Orthorhombic Hf2TiGe6 from first principles

This crystal was modelled from Hf2WGe6 (C222; itself made from Ti2WSi6 by substitution) by replacing W by Ti.

Quantum ESPRESSO relaxed the cell in PBEsol, with PseudoDojo 0.4.1 norm-conserving PBEsol pseudopotentials, cutoffs of 80 Ry for the orbitals and 320 Ry for the density, and Gaussian smearing of 0.1 eV. A copy was also relaxed with the machine-learned potential SevenNet-0.

Computing times, on virtual CPUs of a shared server
Method | k-points | One run
PBEsol (Quantum ESPRESSO) | 7×7×4 | 3.2 min on 8 CPUs
r2SCAN (VASP) | 7×7×4 | not given
SevenNet-0 | n/a | under 1 s on 1 CPU
One run is the wall time to compute the 9-atom cell from scratch, at fixed geometry with those k-points, plus any analysis of its bands, orbitals and charges, which differs between methods.

The density of states is a broadened average over interpolated bands, and can be 20% or more from the value at the Fermi level itself.

Property | Method and value
Formation energy (eV/atom) | PBEsol gives −0.512, SevenNet-0 gives −0.474
Volume per atom (Å³) | PBEsol gives 16.73, SevenNet-0 gives 17.20
Bulk modulus (GPa) | SevenNet-0 gives 102
Density of states at E_F (states/eV per atom) | PBEsol gives 0.39

It has no band gap in PBEsol, and the states at the Fermi level are mainly Hf d, Ge p and Ti d.

At 0 K, SevenNet-0 finds no imaginary vibration in a supercell of 72 atoms.

{"space_group": "C222 (No. 21)", "abc_angstrom": [4.999, 8.698, 6.925], "angles": [90, 90, 90], "sites": [["Ge", "4g", 0, 0.1662, 0], ["Ge", "8l", 0.2498, 0.0808, 0.6725], ["Hf", "4k", 0.25, 0.25, 0.3354], ["Ti", "2b", 0, 0.5, 0]]}